Crystal record: SiWO5 (Pmma)

SiWO5 was built from SnWO5 (Pmm2; itself made from Ta2O5 by substitution) by replacing Sn by Si.

Method
The geometry is from PBEsol (VASP, 520 eV cutoff) under symmetry constraints. Values from the machine-learned potential CHGNet 0.3.0 follow a separate relaxation.

Computing times, on virtual CPUs of a shared server
Method | k-points | One run
PBEsol (VASP) | 9×5×5 | 3.1 min on 2 CPUs
CHGNet 0.3.0 | n/a | under 1 s on 1 CPU
One run is the wall time to compute the 14-atom cell from scratch, at fixed geometry with those k-points, plus any analysis of its bands, orbitals and charges, which differs between methods.

A machine-learned potential finds that this structure, once disturbed, distorts and gains at least 200 meV per atom.

Structure
data_SiWO5
_symmetry_space_group_name_H-M 'Pmma'
_symmetry_Int_Tables_number 51
_cell_length_a 7.539
_cell_length_b 3.643
_cell_length_c 5.558
_cell_angle_alpha 90
_cell_angle_beta 90
_cell_angle_gamma 90
loop_
_atom_site_label
_atom_site_fract_x
_atom_site_fract_y
_atom_site_fract_z
O1 0 0.5 0.5
O2 0.75 0.5 0.0475
O3 0.0869 0 0.1896
O4 0.25 0 0.6457
Si1 0.75 0 0.022
W1 0 0 0.5

Properties
Method | Formation energy (eV/atom) | Volume per atom (Å³)
PBEsol | −2.100 | 10.91
CHGNet 0.3.0 | n/a | 11.45

It has no band gap in PBEsol, and the states at the Fermi level are mainly O p and W d.

Stability
At 0 K, CHGNet 0.3.0 finds it unstable, with imaginary vibration at the zone centre (down to 130i cm⁻¹).